Computed properties of MoFeCdAl9 (P-6m2)

This crystal was modelled from MoCoCdAl9 (P-6m2; itself made from CaCo2Al9 by substitution) by replacing Co by Fe.

How was it computed?
PBE: plane-wave DFT (GPAW), gave the structure
PET-OMat-S: machine-learned potential, relaxed for itself
LAK: meta-GGA DFT (VASP), at the PBE geometry

Computing times, on virtual CPUs of a shared server
Method | k-points | One run
PBE (GPAW) | 4×4×10 | 2.7 min on 2 CPUs
LAK (VASP) | 4×4×10 | not given
PET-OMat-S | n/a | under 1 s on 1 CPU
One run is the wall time to compute the 12-atom cell from scratch, at fixed geometry with those k-points, plus any analysis of its bands, orbitals and charges, which differs between methods.

A machine-learned potential finds that this structure, once disturbed, distorts and gains at least 44 meV per atom. The density of states is a broadened average over interpolated bands, and can be 20% or more from the value at the Fermi level itself. The properties listed below are for a state with no moment on Fe. The k-mesh alone can make changes of about 3% in the density of states, so its trend here is hardly resolved.

Where are the atoms?
The crystal is hexagonal (P-6m2). Its primitive cell in extended XYZ format, in Å:
12
Lattice="8.6826 0 0 -4.3413 7.5194 0 0 0 3.0456" pbc="T T T"
Al 4.341 0.055 0
Al 2.218 3.732 0
Al 6.465 3.732 0
Al 0 2.738 1.523
Al 6.142 1.467 1.523
Al 2.541 1.467 1.523
Al 1.97 6.15 1.523
Al -1.97 6.15 1.523
Al 4.341 4.585 1.523
Fe 4.341 2.506 0
Mo 0 5.013 0
Cd 0 0 0

What is known of its stability?
At 0 K, PET-OMat-S finds it unstable, with imaginary vibration at the zone centre (down to 70i cm⁻¹).

What does the calculation predict?
Property | Method and value
Formation energy (eV/atom) | PBE gives −0.065, PET-OMat-S gives −0.058
Volume per atom (Å³) | PBE gives 16.57, PET-OMat-S gives 16.85
Bulk modulus (GPa) | PET-OMat-S gives 58
Density of states within 0.4 eV of E_F (states/eV per atom) | PBE gives 0.47, LAK gives 0.37

It has no band gap in PBE.